Relaxed structures: Ga2Al2PAs3

In Ga2Al2PAs3, one As atom in 12 (site 4 of 4) was replaced by O, Ge or Se. All runs used one cell of 32 atoms, in which the atoms and the lattice relaxed.

Ga2Al2PAs3 (Cm), relaxed in r2SCAN:
{"group": "Cm", "cell": {"a": 11.232, "b": 7.953, "c": 9.731, "beta": 125.25}, "sites": [["Al", "2a", 0.1248, 0, 0.2502], ["Al", "2a", 0.1286, 0.5, 0.2495], ["Al", "4b", 0.4974, 0.2556, 0.4999], ["As", "2a", 0.1235, 0, 0.9969], ["As", "2a", 0.3769, 0, 0.5037], ["As", "4b", 0.25, 0.2498, 0.7496], ["As", "4b", 0.4999, 0.2495, 0.25], ["Ga", "2a", 0.3731, 0.5, 0.742], ["Ga", "2a", 0.3823, 0, 0.7599], ["Ga", "4b", 0.2479, 0.2555, 0.9993], ["P", "2a", 0.1271, 0.5, 0.0033], ["P", "2a", 0.3731, 0.5, 0.4968]]}

Ga2Al2PAs3 (Cm), relaxed in PBEsol:
{"group": "Cm", "cell": {"a": 11.214, "b": 7.945, "c": 9.718, "beta": 125.24}, "sites": [["Al", "2a", 0.125, 0, 0.2502], ["Al", "2a", 0.1287, 0.5, 0.2494], ["Al", "4b", 0.4974, 0.2559, 0.5], ["As", "2a", 0.1235, 0, 0.9964], ["As", "2a", 0.3771, 0, 0.5044], ["As", "4b", 0.2503, 0.2497, 0.7498], ["As", "4b", 0.4996, 0.2493, 0.2497], ["Ga", "2a", 0.3729, 0.5, 0.7417], ["Ga", "2a", 0.3827, 0, 0.7606], ["Ga", "4b", 0.2476, 0.2558, 0.9991], ["P", "2a", 0.1274, 0.5, 0.0033], ["P", "2a", 0.3729, 0.5, 0.4969]]}

O substituting for As (site 4 of 4) in Ga2Al2PAs3 (Cm), 1 in 12, spin-polarized, relaxed in r2SCAN:
32
Lattice="0 -7.8338 0 -0.0832 3.9169 7.9572 -11.0606 0 0.1181" pbc="T T T"
P -1.297 -3.917 0.028
Ga -8.281 -5.925 0.12
As -6.92 -3.917 0.086
Ga -8.281 -1.909 0.12
Ga -5.597 0 1.87
As -4.167 -5.881 1.979
As -4.167 -1.953 1.979
Ga -0.072 0 2.023
Ga -10.964 -3.917 2.134
Ga -5.579 -3.917 2.115
As -9.578 -5.964 2.185
As -9.578 -1.87 2.185
As -1.426 -3.917 3.945
P -6.975 -3.917 4.041
Al -2.797 -1.898 3.976
P -1.405 0 4
Al -2.797 1.898 3.976
Al -8.121 -1.688 4.19
Al -8.121 1.688 4.19
O -7.294 0 4.605
As -4.3 -1.875 5.913
Al -5.904 0 5.857
As -4.3 1.875 5.913
Al -11.085 -3.917 6.042
Al -5.618 -3.917 5.963
Al -0.097 0 5.985
As -9.697 -1.936 6.054
As -9.697 1.936 6.054
P -6.996 -3.917 7.905
As -1.489 -3.917 7.913
Ga -2.853 -1.867 7.93
Ga -2.853 1.867 7.93

O substituting for As (site 4 of 4) in Ga2Al2PAs3 (Cm), 1 in 12, spin-polarized, relaxed in PBEsol (doubtful):
32
Lattice="0 -7.8411 0 -0.0631 3.9206 7.9322 -11.0351 0 0.09" pbc="T T T"
P -1.309 -3.921 0.035
Ga -8.281 -5.918 0.095
As -6.904 -3.921 0.062
Ga -8.281 -1.923 0.095
Ga -5.552 0 1.804
As -4.165 -5.88 1.99
As -4.165 -1.961 1.99
Ga -0.061 0 2.02
Ga -10.937 -3.921 2.093
Ga -5.586 -3.921 2.106
As -9.557 -5.961 2.162
As -9.557 -1.88 2.162
As -1.418 -3.921 3.929
P -6.975 -3.921 4.018
Al -2.777 -1.896 3.981
P -1.388 0 3.991
Al -2.777 1.896 3.981
Al -8.054 -1.69 4.132
Al -8.054 1.69 4.132
O -7.21 0 4.501
Al -5.871 0 5.805
Al -5.599 -3.921 5.933
As -4.279 -1.878 5.908
As -4.279 1.878 5.908
Al -11.037 -3.921 5.992
As -9.65 -1.936 5.991
Al -0.08 0 5.972
As -9.65 1.936 5.991
P -6.991 -3.921 7.873
As -1.468 -3.921 7.895
Ga -2.83 -1.873 7.906
Ga -2.83 1.873 7.906

Ge substituting for As (site 4 of 4) in Ga2Al2PAs3 (Cm), 1 in 12, relaxed in r2SCAN:
32
Lattice="0 -7.9557 0 -0.0028 3.9778 7.968 -11.2306 0 0.0039" pbc="T T T"
Ga -8.398 -6.014 0.008
Ga -2.79 -5.921 0.009
As -7.012 -3.978 0.047
Ga -2.79 -2.035 0.009
Ga -8.398 -1.942 0.008
As -1.403 0 0.03
Ga -0.037 -3.978 1.905
Ga -5.701 0 1.939
As -9.823 -5.959 2.001
As -4.217 -5.977 1.984
As -9.823 -1.997 2.001
As -4.217 -1.979 1.984
Ga -5.635 -3.978 2.071
Ga -0.016 0 2.057
Al -8.38 -5.925 3.993
P -7.008 -3.978 4.01
As -1.406 -3.978 3.95
Al -8.38 -2.03 3.993
Al -2.792 -1.94 3.979
Ge -7.01 0 3.96
P -1.399 0 4.005
Al -2.792 1.94 3.979
Al -5.657 -3.978 5.973
Al -0.009 -3.978 5.98
As -9.829 -1.99 5.979
As -4.206 -1.992 5.981
Al -5.635 0 5.983
Al -0.04 0 5.976
As -9.829 1.99 5.979
As -4.206 1.992 5.981
P -7.019 -3.978 7.922
P -1.41 0 7.934

Ge substituting for As (site 4 of 4) in Ga2Al2PAs3 (Cm), 1 in 12, relaxed in PBEsol:
32
Lattice="0 -7.9463 0 -0.0025 3.9732 7.9585 -11.2099 0 0.0035" pbc="T T T"
Ga -8.382 -6.008 0.009
Ga -2.783 -5.912 0.01
Ga -2.783 -2.034 0.01
Ga -8.382 -1.938 0.009
As -1.402 0 0.036
As -7 -3.973 0.051
Ga -0.037 -3.973 1.896
Ga -5.692 0 1.929
As -9.805 -5.951 1.998
As -4.213 -5.972 1.979
As -9.805 -1.996 1.998
As -4.213 -1.974 1.979
Ga -5.624 -3.973 2.072
Ga -0.014 0 2.057
As -1.403 -3.973 3.939
Ge -6.996 0 3.95
Al -8.362 -5.917 3.988
P -6.994 -3.973 4.004
Al -8.362 -2.029 3.988
Al -2.788 -1.935 3.973
P -1.394 0 3.998
Al -2.788 1.935 3.973
Al -5.649 -3.973 5.964
Al -0.012 -3.973 5.974
As -9.808 -1.988 5.974
As -4.196 -1.99 5.977
Al -5.628 0 5.974
Al -0.041 0 5.969
As -9.808 1.988 5.974
As -4.196 1.99 5.977
P -7.008 -3.973 7.911
P -1.409 0 7.923

Se substituting for As (site 4 of 4) in Ga2Al2PAs3 (Cm), 1 in 12, relaxed in r2SCAN:
32
Lattice="0 -7.9925 0 -0.0041 3.9963 7.9561 -11.1868 0 0.0059" pbc="T T T"
Ga -8.366 -6.037 0.019
Ga -2.77 -5.946 0.003
As -7.007 -3.996 0.03
Ga -8.366 -1.956 0.019
Ga -2.77 -2.046 0.003
As -1.406 0 0.014
Ga -5.532 0 1.788
Ga -0.028 -3.996 1.916
As -9.795 -6.002 2.001
As -4.193 -5.982 2.003
As -9.795 -1.99 2.001
As -4.193 -2.011 2.003
Ga -5.623 -3.996 2.051
Ga -0.042 0 2.05
Al -8.405 -5.883 3.995
P -6.983 -3.996 4.008
As -1.4 -3.996 3.952
Al -8.405 -2.11 3.995
Al -2.752 -1.952 3.985
Se -6.998 0 3.956
P -1.398 0 4.007
Al -2.752 1.952 3.985
Al -11.182 -3.996 5.967
Al -5.643 -3.996 5.976
As -9.794 -1.986 5.984
As -4.206 -2.005 5.958
Al -5.566 0 6.029
Al -0.059 0 5.977
As -9.794 1.986 5.984
As -4.206 2.005 5.958
P -7.02 -3.996 7.921
P -1.412 0 7.935

Se substituting for As (site 4 of 4) in Ga2Al2PAs3 (Cm), 1 in 12, relaxed in PBEsol:
32
Lattice="0 -7.982 0 -0.0053 3.991 7.943 -11.2003 0 0.0076" pbc="T T T"
Ga -8.376 -6.031 0.022
Ga -2.773 -5.937 0.005
As -7.018 -3.991 0.032
Ga -8.376 -1.951 0.022
Ga -2.773 -2.045 0.005
As -1.409 0 0.016
Ga -5.54 0 1.787
Ga -0.025 -3.991 1.91
As -9.81 -5.995 1.995
As -4.199 -5.972 2.001
Ga -5.629 -3.991 2.048
As -9.81 -1.987 1.995
As -4.199 -2.01 2.001
Ga -0.043 0 2.049
As -1.401 -3.991 3.939
Se -7.006 0 3.939
Al -8.416 -5.874 3.989
P -6.986 -3.991 4.001
Al -8.416 -2.108 3.989
Al -2.755 -1.948 3.981
P -1.399 0 3.999
Al -2.755 1.948 3.981
Al -11.196 -3.991 5.956
Al -5.651 -3.991 5.971
As -9.806 -1.981 5.979
As -4.21 -2.005 5.952
Al -5.574 0 6.016
Al -0.065 0 5.968
As -9.806 1.981 5.979
As -4.21 2.005 5.952
P -7.032 -3.991 7.912
P -1.417 0 7.925
